Relaxed structures from a DFT study of As on O's site in Y3Al5O12 (Ia-3d)

They can include metastable forms and reference structures, such as a clean host or a free molecule. Learned potentials proposed many of the starting structures, and made any amorphous part.

A periodic cell (Al40AsO95Y24, charge +5), relaxed in r2SCAN:
160
Lattice="0 0 -12.0104 0 12.0104 0 12.0104 0 0" pbc="T T T"
Al 8.984 1.507 -11.996
Al 2.971 4.521 -11.97
Y 9.009 4.503 -11.997
Al 11.998 5.986 -12.005
Y 2.994 7.457 -11.977
Y 8.962 10.488 -12.003
Y 3.074 1.578 -11.857
Al 3.279 10.487 -11.858
O 1.873 11.599 -11.767
O 0.643 7.806 -11.678
O 11.401 10.219 -11.665
O 5.391 1.78 -11.633
O 6.599 4.209 -11.631
O 7.771 0.367 -11.406
O 4.196 5.643 -11.394
O 10.224 6.377 -11.42
O 9.632 2.615 -10.783
O 2.381 3.392 -10.75
O 8.394 8.624 -10.802
O 3.669 9.283 -10.75
Al 6.012 2.997 -10.489
Y 11.993 3.015 -10.49
Y 6.06 8.947 -10.504
Al 0.02 9.012 -10.528
O 5.563 11.393 -10.28
O 11.694 0.558 -10.247
O 0.363 5.393 -10.227
O 6.376 6.599 -10.233
O 9.36 10.791 -9.66
O 3.34 1.184 -9.61
O 8.652 4.778 -9.603
O 2.622 7.206 -9.616
O 7.232 2.384 -9.372
O 4.773 3.569 -9.359
O 10.819 8.404 -9.391
O 1.253 9.646 -9.423
Al 10.483 12.004 -9.082
Y 7.505 -0.001 -9.027
Al 2.985 3.026 -8.977
Al 9.02 2.993 -8.999
Al 1.493 5.994 -9.008
Y 4.514 6.004 -9.01
Al 7.512 5.997 -9.007
Y 10.501 6.002 -9.007
Al 3.011 8.961 -8.99
Al 9.017 9.005 -9.015
Y 1.494 11.993 -8.995
Al 4.514 11.998 -9.008
O 1.226 2.355 -8.604
O 10.815 3.578 -8.583
O 4.796 8.381 -8.624
O 7.23 9.623 -8.647
O 9.401 1.201 -8.392
O 2.628 4.791 -8.376
O 8.643 7.222 -8.403
O 3.367 10.791 -8.402
O 11.621 11.377 -7.883
O 5.631 0.602 -7.8
O 6.367 5.396 -7.789
O 0.373 6.609 -7.787
Al 0.036 2.981 -7.463
Y 6.037 3.023 -7.505
Al 6.027 8.994 -7.52
Y 12.001 8.967 -7.536
O 3.577 2.663 -7.171
O 8.39 3.359 -7.215
O 2.376 8.631 -7.23
O 9.643 9.39 -7.228
O 1.764 0.338 -6.567
O 10.232 5.634 -6.585
O 4.195 6.389 -6.603
O 7.82 11.651 -6.605
O 6.616 7.787 -6.374
O 5.411 10.213 -6.392
O 0.66 4.212 -6.331
O 11.502 1.762 -6.237
Al 11.915 11.936 -6.228
Al 3.08 1.418 -6.108
Y 3.055 10.47 -6.112
Y 8.971 1.514 -5.998
Al 8.967 4.527 -6.026
Y 3.032 4.58 -6.049
Al 6.005 6.013 -6.005
Al 0.004 6.058 -6.02
Al 2.977 7.517 -6.003
Y 9 7.514 -6.013
Al 9.034 10.512 -6.01
Al 6.043 11.991 -6.039
O 6.581 1.781 -5.62
O 5.36 4.223 -5.622
O 11.445 7.83 -5.631
O 0.592 10.307 -5.611
O 4.249 0.316 -5.426
O 7.767 5.642 -5.395
O 1.783 6.391 -5.364
O 10.282 11.661 -5.383
O 9.558 3.399 -4.785
O 3.537 8.695 -4.789
O 8.399 9.395 -4.802
O 2.348 2.148 -4.599
Al 5.969 3.004 -4.498
Y 11.766 3.28 -4.499
Y 6.039 9 -4.536
Al 0.013 9.052 -4.495
O 11.611 5.47 -4.215
O 5.594 6.623 -4.219
O 6.402 11.4 -4.226
As 1.504 0.73 -3.763
O 8.652 1.208 -3.622
O 3.332 4.764 -3.638
O 9.341 7.228 -3.612
O 2.459 11.189 -3.59
O 7.184 3.581 -3.362
O 10.765 9.612 -3.387
O 4.711 2.396 -3.348
O 1.241 8.491 -3.318
Y 4.642 0.051 -3.091
Al 7.53 0.003 -3.011
Al 8.961 2.987 -2.99
Y 1.458 6.022 -2.989
Al 4.5 5.971 -3.01
Y 7.485 5.996 -3.011
Al 10.457 6.031 -2.988
Al 3.067 8.836 -3.015
Al 8.97 8.997 -3.026
Y 10.448 11.951 -2.979
Al 3.038 3.132 -2.887
O 10.826 2.319 -2.676
O 1.204 3.557 -2.687
O 7.19 8.419 -2.652
O 4.738 9.63 -2.691
O 9.377 4.763 -2.417
O 3.355 7.174 -2.373
O 8.642 10.797 -2.394
O 2.421 1.12 -2.256
O 6.392 0.628 -1.815
O 5.604 5.359 -1.791
O 11.619 6.611 -1.793
O 0.275 11.382 -1.822
Al 1.988 11.328 -1.679
Y 6.038 3.018 -1.47
Al 12.001 2.964 -1.496
Y 11.837 8.914 -1.497
Al 5.971 9.007 -1.527
O 2.506 9.627 -1.298
O 8.4 2.63 -1.213
O 3.565 3.358 -1.165
O 9.575 8.624 -1.231
O 4.205 11.686 -0.732
O 10.175 0.363 -0.613
O 1.771 5.622 -0.625
O 7.774 6.357 -0.625
O 11.407 4.202 -0.388
O 5.365 7.785 -0.401
O 6.561 10.227 -0.392
O 0.581 1.766 -0.345
Al 6.037 0.013 -0.021
Al 11.887 0.025 0.001
Al 5.999 5.995 -0.008
Al 8.982 7.486 -0.004

A periodic cell (Al40AsO95Y24, charge +4, atomic moments summing to 0.7 μB), relaxed in r2SCAN:
160
Lattice="0 0 -12.0104 0 12.0104 0 12.0104 0 0" pbc="T T T"
Al 11.88 0.011 -11.991
Al 8.981 1.511 -11.992
Al 2.98 4.516 -11.996
Y 9.012 4.5 -11.996
Al 12.002 5.98 -11.997
Y 2.998 7.471 -11.982
Al 8.987 7.485 -12.001
Y 8.964 10.491 -11.994
Y 3.073 1.577 -11.881
Al 3.273 10.483 -11.815
O 0.63 7.792 -11.655
O 1.874 11.607 -11.735
O 5.398 1.786 -11.633
O 6.608 4.209 -11.634
O 11.381 10.209 -11.618
O 7.774 0.371 -11.393
O 4.204 5.636 -11.403
O 10.225 6.372 -11.407
O 9.626 2.618 -10.778
O 2.395 3.392 -10.764
O 8.402 8.623 -10.787
O 3.696 9.279 -10.717
Al 6.019 3.001 -10.489
Y 11.996 3.013 -10.491
Y 6.064 8.943 -10.485
Al 0.02 9 -10.507
O 5.585 11.399 -10.256
O 11.689 0.566 -10.236
O 0.365 5.385 -10.216
O 6.377 6.594 -10.221
O 3.35 1.184 -9.624
O 8.649 4.779 -9.595
O 2.629 7.201 -9.607
O 9.357 10.791 -9.644
O 7.231 2.385 -9.363
O 4.783 3.579 -9.362
O 10.819 8.401 -9.368
O 1.261 9.638 -9.415
Al 10.486 12 -9.071
Y 7.51 0.001 -9.008
Al 2.995 3.023 -8.978
Al 9.018 2.995 -8.991
Al 1.497 5.99 -9
Y 4.512 5.998 -8.997
Al 7.512 5.997 -8.995
Y 10.504 6 -8.997
Al 3.021 8.951 -8.979
Al 9.02 9.005 -9
Y 1.506 12.001 -8.996
Al 4.521 12.009 -8.998
O 1.223 2.372 -8.62
O 10.808 3.579 -8.59
O 4.806 8.374 -8.599
O 7.235 9.622 -8.63
O 9.407 1.202 -8.385
O 2.632 4.787 -8.374
O 8.641 7.223 -8.394
O 3.383 10.784 -8.41
O 11.623 11.36 -7.88
O 5.639 0.599 -7.785
O 6.371 5.395 -7.779
O 0.374 6.621 -7.788
Al 0.031 2.988 -7.472
Y 6.027 3.02 -7.495
Y 0.003 8.967 -7.523
Al 6.034 8.996 -7.5
O 3.598 2.645 -7.196
O 8.4 3.362 -7.204
O 2.385 8.631 -7.222
O 9.643 9.392 -7.215
O 1.78 0.357 -6.672
O 10.226 5.653 -6.584
O 4.204 6.38 -6.589
O 7.826 11.657 -6.59
O 0.621 4.241 -6.364
O 6.624 7.79 -6.358
O 5.417 10.226 -6.381
O 11.519 1.759 -6.249
Al 11.936 11.947 -6.236
Y 3.081 10.488 -6.137
Al 3.027 1.478 -6.047
Y 8.989 1.522 -5.986
Y 3.01 4.541 -6.016
Al 8.988 4.523 -6.01
Al 6.002 6.009 -5.993
Al 0.004 6.056 -6.015
Al 2.99 7.511 -5.991
Y 8.997 7.518 -6.002
Al 9.041 10.519 -5.996
Al 6.044 12.006 -6.017
O 6.591 1.784 -5.615
O 5.368 4.22 -5.615
O 11.453 7.843 -5.626
O 0.632 10.33 -5.577
O 4.223 0.342 -5.401
O 7.776 5.637 -5.386
O 1.782 6.391 -5.37
O 10.3 11.663 -5.385
O 9.602 3.397 -4.781
O 3.552 8.702 -4.793
O 8.404 9.402 -4.79
O 2.319 2.493 -4.708
Al 5.97 3.001 -4.491
Y 11.878 3.246 -4.488
Y 6.034 9 -4.513
Al 0.021 9.055 -4.479
O 11.625 5.459 -4.213
O 5.612 6.635 -4.208
O 6.399 11.408 -4.216
As 1.645 0.503 -3.918
O 8.665 1.207 -3.619
O 3.349 4.819 -3.612
O 9.354 7.227 -3.605
O 4.712 2.39 -3.356
O 7.194 3.579 -3.361
O 10.77 9.616 -3.381
O 2.512 10.872 -3.368
O 1.217 8.456 -3.297
Y 4.62 0.024 -3.051
Al 7.537 0.006 -3.005
Al 8.987 2.988 -2.993
Al 3.008 3.138 -2.968
Y 1.473 6.049 -2.983
Al 4.503 6.02 -2.991
Y 7.49 5.997 -3.006
Al 10.471 6.018 -2.989
Al 3.035 8.935 -3.016
Al 8.979 9.004 -3.017
Y 10.489 11.964 -2.97
O 10.839 2.323 -2.673
O 4.766 9.628 -2.657
O 1.207 3.606 -2.641
O 7.206 8.419 -2.638
O 2.458 1.035 -2.36
O 9.378 4.765 -2.409
O 3.36 7.234 -2.37
O 8.655 10.805 -2.387
O 6.393 0.619 -1.803
O 5.611 5.375 -1.784
O 11.614 6.6 -1.776
O 0.241 11.318 -1.744
Al 1.955 11.285 -1.645
Al 0.005 2.961 -1.494
Y 6.024 3.02 -1.481
Y 11.833 8.906 -1.473
Al 5.989 9.004 -1.506
O 8.404 2.63 -1.214
O 3.55 3.341 -1.202
O 9.575 8.625 -1.218
O 2.482 9.578 -1.182
O 4.221 11.672 -0.681
O 10.175 0.369 -0.597
O 1.779 5.636 -0.614
O 7.782 6.358 -0.614
O 0.599 1.752 -0.353
O 11.409 4.192 -0.375
O 5.383 7.786 -0.38
O 6.581 10.223 -0.369
Al 6.039 0.012 -0.004
Al 6.003 5.996 0

A periodic cell (Al20AsO47Y12, charge +3), relaxed in r2SCAN:
80
Lattice="6.0052 6.0052 -6.0052 6.0052 6.0052 6.0052 6.0052 -6.0052 -6.0052" pbc="T T T"
O 11.632 0.609 -10.259
Al 10.46 0.02 -9.094
Al 9.064 2.928 -9.05
Al 9.01 -2.847 -8.962
O 13.227 2.406 -8.664
O 9.369 1.222 -8.381
Al 12.035 2.991 -7.508
O 8.387 3.573 -7.165
O 7.809 -0.343 -6.631
O 6.612 -4.237 -6.372
O 12.586 4.258 -6.397
Al 11.912 -0.045 -6.281
O 11.474 1.774 -6.307
Y 14.972 4.539 -6.051
Al 9.011 -1.464 -6.004
Y 8.951 1.519 -5.984
Al 9.137 4.525 -5.827
O 6.607 1.792 -5.65
O 7.8 5.644 -5.606
O 10.263 -0.32 -5.419
O 13.764 6.4 -5.412
O 8.401 -2.579 -4.788
O 14.268 2.538 -4.757
O 9.641 3.331 -4.732
Y 6.005 -2.987 -4.524
Al 5.968 3 -4.517
Y 11.907 3.191 -4.483
O 11.563 5.448 -4.276
O 6.39 -0.604 -4.246
O 15.316 4.823 -3.674
O 8.647 1.209 -3.621
O 9.337 7.215 -3.643
O 4.699 2.41 -3.386
O 7.206 3.598 -3.407
O 13.219 8.433 -3.336
Y 4.558 0.028 -3.134
Y 7.487 5.993 -3.051
Al 8.974 -2.977 -3.016
Al 7.515 0.001 -3.021
Y 10.523 -0.005 -2.994
Al 8.99 2.973 -2.967
Al 10.472 6.019 -3.002
Y 13.467 6.071 -3.031
O 4.802 -2.45 -2.633
O 10.797 2.357 -2.635
O 13.218 3.628 -2.642
O 8.652 -1.193 -2.391
O 2.468 1.038 -2.404
O 9.362 4.78 -2.424
Al 1.972 -0.748 -1.862
O 5.56 5.338 -1.91
O 6.352 0.631 -1.836
O 11.627 6.61 -1.82
Y 6.01 2.986 -1.523
Al 12.016 2.971 -1.504
Y 11.864 8.935 -1.492
O 8.36 2.656 -1.216
O 3.575 3.371 -1.217
O 9.561 8.646 -1.21
O 7.732 6.377 -0.784
O 4.146 -0.328 -0.693
O 10.172 0.376 -0.62
O 11.408 4.206 -0.395
Al 6.01 0.056 -0.053
Al 8.996 7.44 -0.081
Al 11.912 0.014 0.001
Al 8.973 1.518 -0.018
Y 9.004 4.518 -0.021
Al 12.031 5.977 -0.046
Y 3.021 1.581 0.093
O 5.415 1.833 0.351
O 6.586 4.323 0.389
O 11.332 10.217 0.383
O 10.269 6.368 0.507
O 9.595 2.64 1.191
Al 6.012 3.049 1.508
As 7.628 6.772 1.931
O 4.754 3.601 2.617
O 8.672 4.705 2.605
O 6.26 5.311 4.244

A periodic cell (Al20AsO47Y12, charge +3), relaxed in r2SCAN:
80
Lattice="6.0052 6.0052 -6.0052 6.0052 6.0052 6.0052 6.0052 -6.0052 -6.0052" pbc="T T T"
O 11.616 0.618 -10.275
Al 10.462 0.019 -9.106
Al 9.105 2.894 -9.105
Al 9.011 -2.831 -8.972
O 13.245 2.394 -8.662
O 9.358 1.209 -8.386
Al 12.056 2.971 -7.501
O 8.347 3.615 -7.235
O 7.805 -0.34 -6.631
O 6.607 -4.231 -6.404
O 12.586 4.258 -6.4
O 11.512 1.762 -6.275
Y 14.971 4.538 -6.062
Al 9.011 -1.466 -6.012
Y 8.959 1.51 -6.005
Al 9.059 4.554 -5.881
O 6.595 1.794 -5.661
O 7.769 5.664 -5.494
O 10.268 -0.322 -5.422
O 13.766 6.395 -5.438
O 8.396 -2.583 -4.8
O 14.28 2.463 -4.766
O 9.585 3.354 -4.784
Y 6.011 -2.998 -4.526
Al 5.961 3.009 -4.533
Y 11.824 3.254 -4.486
O 6.379 -0.603 -4.256
O 11.563 5.49 -4.279
O 15.318 4.822 -3.703
O 8.634 1.213 -3.645
O 9.342 7.234 -3.646
O 4.686 2.421 -3.405
O 7.19 3.593 -3.412
O 13.223 8.435 -3.367
Y 4.562 0.041 -3.148
Y 7.479 5.989 -3.077
Al 8.978 -2.98 -3.033
Al 7.507 0.003 -3.037
Y 10.492 0.017 -3.001
Al 8.962 2.993 -2.983
Al 10.461 6.033 -3.007
Y 13.459 6.067 -3.045
O 13.21 3.66 -2.66
O 4.819 -2.505 -2.624
O 10.736 2.412 -2.623
O 8.644 -1.189 -2.406
O 9.352 4.789 -2.447
O 6.349 0.629 -1.85
O 5.558 5.343 -1.919
O 11.613 6.613 -1.811
Y 5.999 2.98 -1.537
Al 11.999 2.989 -1.521
Y 11.871 8.935 -1.514
O 8.343 2.652 -1.228
O 3.559 3.366 -1.231
O 9.559 8.65 -1.218
O 7.748 6.34 -0.784
O 4.13 -0.325 -0.709
O 10.182 0.354 -0.66
O 11.401 4.217 -0.393
Al 5.941 5.936 -0.276
Al 5.998 0.061 -0.069
Al 8.979 1.498 -0.06
Al 8.979 7.428 -0.118
Al 11.94 0.021 -0.015
Y 8.99 4.499 -0.001
Al 12.016 5.979 -0.045
Y 3.001 1.561 0.076
O 5.393 1.822 0.331
O 6.568 4.282 0.345
O 11.353 10.224 0.34
O 10.213 6.37 0.542
O 9.632 2.581 1.153
Al 5.999 3.034 1.483
As 7.346 6.996 2.021
O 8.793 4.647 2.45
O 4.756 3.605 2.605
O 8.454 7.014 3.544
Al 7.986 5.198 3.896
O 6.298 5.347 4.168

A periodic cell (Al20AsO47Y12, charge +5), relaxed in r2SCAN:
80
Lattice="6.0052 6.0052 -6.0052 6.0052 6.0052 6.0052 6.0052 -6.0052 -6.0052" pbc="T T T"
O 11.623 0.63 -10.273
Al 10.46 0.056 -9.099
Al 9.032 -2.762 -8.963
Al 14.936 3.006 -8.989
O 13.2 2.37 -8.639
O 9.367 1.254 -8.389
Al 12.013 2.993 -7.505
O 8.409 3.56 -7.133
O 7.809 -0.315 -6.612
O 12.606 4.288 -6.422
O 6.686 -4.227 -6.328
O 11.47 1.805 -6.25
Al 11.919 -0.048 -6.237
Y 15.008 4.608 -6.076
Al 8.992 -1.457 -5.983
Y 8.985 1.512 -5.996
Al 9.115 4.52 -5.768
O 6.572 1.802 -5.623
O 7.79 5.63 -5.531
O 10.262 -0.33 -5.388
O 13.767 6.434 -5.442
O 8.391 -2.574 -4.762
O 14.142 2.281 -4.587
O 9.633 3.329 -4.643
Y 11.877 3.399 -4.568
Y 5.995 -2.978 -4.52
Al 5.88 3.024 -4.543
O 6.377 -0.592 -4.258
O 11.533 5.538 -4.297
O 15.337 4.856 -3.731
O 8.692 1.243 -3.559
O 9.313 7.225 -3.583
O 4.632 2.428 -3.407
O 7.081 3.649 -3.418
O 13.223 8.469 -3.325
Y 4.556 0.034 -3.141
Y 10.457 -0.184 -3.019
Al 7.495 0.031 -3.023
Al 8.715 3.038 -3.033
Y 7.442 6.039 -3.03
Al 10.454 6.03 -2.978
Y 13.481 6.135 -3.033
O 11.742 1.822 -2.927
O 13.264 3.795 -2.682
O 4.795 -2.431 -2.637
O 9.353 4.739 -2.456
O 8.593 -1.203 -2.388
O 2.378 1.043 -2.338
O 6.328 0.673 -1.85
O 5.539 5.388 -1.883
Al 2.055 -0.81 -1.85
O 11.605 6.616 -1.794
Y 5.923 3.023 -1.507
Al 12.235 2.971 -1.504
Y 11.874 8.93 -1.481
O 8.382 2.657 -1.274
O 3.543 3.38 -1.207
O 9.509 8.665 -1.138
O 4.096 -0.351 -0.711
O 10.206 0.429 -0.696
O 7.72 6.339 -0.636
O 11.421 4.167 -0.478
Al 6.011 0.114 -0.082
Al 8.985 1.536 -0.054
Al 11.941 0.035 -0.007
Y 9.002 4.485 -0.048
Al 12.018 5.987 -0.041
Al 8.95 7.443 -0.045
Y 3.027 1.569 0.147
O 11.318 10.254 0.329
O 5.381 1.842 0.353
O 6.555 4.284 0.369
O 10.185 6.345 0.563
O 9.594 2.65 1.165
Al 6.003 3.045 1.516
As 7.21 6.902 2.348
O 8.686 4.779 2.543
O 4.729 3.562 2.648
Al 9.073 2.957 2.919
O 6.331 5.327 4.192

A periodic cell (Al40AsO95Y24, charge +4, atomic moments summing to 0.7 μB), relaxed in r2SCAN:
160
Lattice="0 0 -12.0104 0 12.0104 0 12.0104 0 0" pbc="T T T"
Al 11.889 0.011 -11.998
Al 8.982 1.509 -11.991
Al 2.978 4.516 -11.987
Y 9.01 4.5 -11.995
Al 6 5.995 -12.008
Al 12.001 5.981 -11.996
Y 2.998 7.474 -11.982
Al 8.986 7.485 -12.001
Y 8.967 10.491 -11.995
Y 3.071 1.57 -11.877
Al 3.26 10.48 -11.82
O 0.629 7.79 -11.654
O 1.868 11.608 -11.747
O 5.395 1.783 -11.631
O 6.604 4.207 -11.633
O 11.385 10.21 -11.623
O 7.775 0.369 -11.393
O 4.201 5.637 -11.398
O 10.224 6.372 -11.405
O 9.627 2.617 -10.777
O 2.393 3.389 -10.759
O 8.401 8.622 -10.786
O 3.693 9.284 -10.715
Al 6.016 2.998 -10.488
Y 11.995 3.011 -10.49
Y 6.061 8.944 -10.484
Al 0.019 9.001 -10.508
O 5.586 11.396 -10.254
O 11.691 0.564 -10.239
O 0.364 5.385 -10.216
O 6.378 6.593 -10.22
O 3.349 1.181 -9.619
O 8.649 4.778 -9.594
O 2.627 7.204 -9.604
O 9.356 10.79 -9.645
O 7.231 2.385 -9.363
O 4.78 3.576 -9.361
O 10.819 8.4 -9.368
O 1.259 9.639 -9.414
Al 10.486 12 -9.075
Y 7.507 0.001 -9.007
Al 2.991 3.024 -8.978
Al 9.019 2.993 -8.991
Al 1.496 5.991 -9
Y 4.512 6 -9
Al 7.511 5.995 -8.994
Y 10.502 5.999 -8.997
Al 3.021 8.955 -8.975
Al 9.019 9.004 -9
Y 1.504 11.996 -8.995
Al 4.52 12.002 -8.995
O 1.224 2.37 -8.616
O 10.809 3.578 -8.587
O 4.804 8.373 -8.597
O 7.233 9.62 -8.628
O 9.407 1.201 -8.386
O 2.631 4.789 -8.373
O 8.641 7.222 -8.393
O 3.38 10.784 -8.399
O 11.62 11.36 -7.881
O 5.636 0.6 -7.784
O 6.368 5.393 -7.778
O 0.373 6.618 -7.785
Al 0.033 2.987 -7.469
Y 6.029 3.019 -7.496
Y 0 8.965 -7.522
Al 6.031 8.996 -7.498
O 3.594 2.654 -7.19
O 8.398 3.361 -7.204
O 2.381 8.633 -7.218
O 9.642 9.39 -7.215
O 1.776 0.356 -6.671
O 10.227 5.649 -6.583
O 4.2 6.377 -6.591
O 7.825 11.654 -6.591
O 0.629 4.235 -6.354
O 6.62 7.788 -6.358
O 5.413 10.222 -6.377
O 11.515 1.758 -6.247
Al 11.931 11.943 -6.235
Al 3.039 1.462 -6.072
Y 3.065 10.484 -6.109
Y 8.983 1.518 -5.986
Y 3.013 4.55 -6.019
Al 8.983 4.525 -6.011
Al 6.001 6.008 -5.993
Al 0.004 6.055 -6.013
Al 2.989 7.512 -5.992
Y 8.998 7.516 -6.001
Al 9.039 10.515 -5.996
Al 6.042 12.001 -6.018
O 6.589 1.783 -5.614
O 5.364 4.219 -5.616
O 11.45 7.839 -5.626
O 0.623 10.323 -5.586
O 4.226 0.339 -5.408
O 7.773 5.638 -5.386
O 1.783 6.39 -5.37
O 10.296 11.661 -5.383
O 9.591 3.398 -4.781
O 3.557 8.693 -4.792
O 8.402 9.398 -4.79
O 2.297 2.423 -4.688
Al 5.966 2.999 -4.491
Y 11.852 3.25 -4.484
Y 6.032 8.998 -4.51
Al 0.017 9.054 -4.48
O 11.621 5.46 -4.212
O 5.608 6.629 -4.209
O 6.398 11.405 -4.216
As 1.64 0.603 -3.932
O 8.662 1.206 -3.618
O 3.343 4.806 -3.616
O 9.353 7.226 -3.606
O 4.706 2.392 -3.356
O 7.189 3.578 -3.36
O 10.767 9.615 -3.381
O 2.55 10.856 -3.362
O 1.213 8.452 -3.3
Y 4.614 0.011 -3.053
Al 7.534 0.005 -3.004
Al 8.979 2.988 -2.99
Al 4.497 6.016 -2.992
Y 7.488 5.997 -3.003
Al 10.468 6.019 -2.986
Y 1.472 6.051 -2.984
Al 3.035 8.945 -3.017
Al 8.979 9.002 -3.017
Y 10.486 11.963 -2.968
Al 3.013 3.137 -2.941
O 10.826 2.331 -2.666
O 4.776 9.618 -2.652
O 1.206 3.598 -2.645
O 7.209 8.412 -2.637
O 2.47 1.051 -2.364
O 9.374 4.766 -2.409
O 3.356 7.232 -2.373
O 8.654 10.803 -2.387
O 6.389 0.617 -1.803
O 5.606 5.373 -1.783
O 11.614 6.6 -1.776
O 0.245 11.325 -1.759
Al 1.959 11.276 -1.679
Al 0 2.963 -1.492
Y 6.025 3.016 -1.479
Y 11.835 8.909 -1.474
Al 5.994 8.999 -1.503
O 8.4 2.629 -1.211
O 3.553 3.342 -1.19
O 9.576 8.623 -1.217
O 2.472 9.568 -1.178
O 4.22 11.666 -0.677
O 10.177 0.369 -0.598
O 1.779 5.635 -0.614
O 7.779 6.357 -0.612
O 0.6 1.756 -0.354
O 11.408 4.194 -0.374
O 5.382 7.783 -0.377
O 6.584 10.22 -0.367
Al 6.039 0.008 -0.004

A periodic cell (Al20AsO47Y12, charge +4, atomic moments summing to 0.7 μB), relaxed in r2SCAN:
80
Lattice="6.0052 6.0052 -6.0052 6.0052 6.0052 6.0052 6.0052 -6.0052 -6.0052" pbc="T T T"
O 11.657 0.615 -10.283
Al 10.485 0.02 -9.12
Al 9.053 -2.85 -8.96
O 13.249 2.392 -8.663
O 9.39 1.224 -8.414
Al 12.049 2.987 -7.52
O 8.412 3.57 -7.197
O 7.83 -0.342 -6.657
O 6.649 -4.226 -6.397
O 12.611 4.257 -6.408
Al 11.93 -0.062 -6.293
O 11.506 1.769 -6.3
Y 15.013 4.55 -6.064
Al 9.03 -1.459 -6.016
Y 8.98 1.508 -6.013
Al 9.154 4.521 -5.841
O 6.613 1.791 -5.674
O 7.822 5.649 -5.63
O 10.29 -0.322 -5.428
O 13.798 6.399 -5.422
O 8.419 -2.57 -4.795
O 14.299 2.385 -4.753
O 9.659 3.328 -4.755
Y 6.036 -2.989 -4.543
Al 5.992 3.01 -4.544
Y 11.9 3.235 -4.513
O 6.412 -0.602 -4.268
O 11.569 5.46 -4.309
O 8.67 1.204 -3.653
O 15.341 4.809 -3.7
O 9.353 7.221 -3.645
O 4.731 2.415 -3.402
O 7.234 3.602 -3.433
O 13.252 8.448 -3.364
Al 3.076 -3.061 -3.076
Y 4.62 0.022 -3.135
Y 7.5 5.99 -3.073
Al 8.993 -2.971 -3.033
Al 7.54 0.003 -3.044
Y 10.515 -0.026 -3.009
Al 9.009 2.959 -3.001
Al 10.494 6.026 -3.022
Y 13.49 6.077 -3.044
O 4.817 -2.44 -2.651
O 10.843 2.343 -2.674
O 13.245 3.615 -2.693
O 8.669 -1.19 -2.402
O 2.494 1.079 -2.45
O 9.385 4.78 -2.446
O 5.591 5.349 -1.931
Al 2.045 -0.731 -1.832
O 6.387 0.628 -1.847
O 11.634 6.617 -1.828
Y 6.04 2.986 -1.543
Al 12.047 2.976 -1.53
Y 11.917 8.953 -1.523
O 8.396 2.633 -1.254
O 3.6 3.371 -1.221
O 9.598 8.672 -1.236
O 4.12 -0.328 -0.761
O 7.767 6.355 -0.708
O 10.2 0.373 -0.645
O 11.431 4.214 -0.424
Al 9.048 7.447 -0.159
Al 6.054 0.068 -0.071
Y 9.062 4.482 -0.099
Al 12.051 5.985 -0.058
Al 11.945 0.031 -0.026
Al 9.003 1.516 -0.035
Y 3.057 1.591 0.106
O 5.435 1.823 0.334
O 11.372 10.23 0.342
O 6.609 4.308 0.355
O 10.238 6.36 0.534
O 9.617 2.656 1.166
Al 6.035 3.05 1.483
As 7.584 6.79 2.017
O 4.779 3.606 2.598
O 8.682 4.789 2.564
O 6.322 5.363 4.187
